Relaxed structures: BaSrMnSnO6

In BaSrMnSnO6, every Mn atom was replaced by V, Re or Pb. Each began in the structure of BaSrMnSnO6, and the atoms and the lattice relaxed within its symmetry.

BaSrReSnO6 (P3m1), held on the lattice of BaSrMnSnO6, spin-polarized, relaxed in PBE (VASP):
{"group": "P3m1", "cell": {"a": 5.789, "c": 5.266}, "sites": [["Ba", "1b", "1/3", "2/3", 0.2847], ["O", "3d", 0.1595, 0.3191, 0.7017], ["O", "3d", 0.3181, 0.1591, 0.19], ["Re", "1a", 0, 0, 0.9452], ["Sn", "1a", 0, 0, 0.4485], ["Sr", "1c", "2/3", "1/3", 0.8387]]}
